Relaxed structures: YF3

In YF3, every F atom was replaced by H, Cl or Br. Each began in the structure of YF3, and the atoms and the lattice relaxed within its symmetry.

YH3 (Pm-3m), unstable to distortion according to a learned potential, relaxed in PBE (GPAW):
{"group": "Pm-3m", "cell": {"a": 4.246}, "sites": [["H", "3d", 0, 0, 0.5], ["Y", "1a", 0, 0, 0]]}

YCl3 (Pm-3m), unstable to distortion according to a learned potential, relaxed in PBE (GPAW):
{"group": "Pm-3m", "cell": {"a": 5.275}, "sites": [["Cl", "3d", 0, 0, 0.5], ["Y", "1a", 0, 0, 0]]}

YBr3 (Pm-3m), unstable to distortion according to a learned potential, relaxed in PBE (GPAW):
{"group": "Pm-3m", "cell": {"a": 5.583}, "sites": [["Br", "3d", 0, 0, 0.5], ["Y", "1a", 0, 0, 0]]}
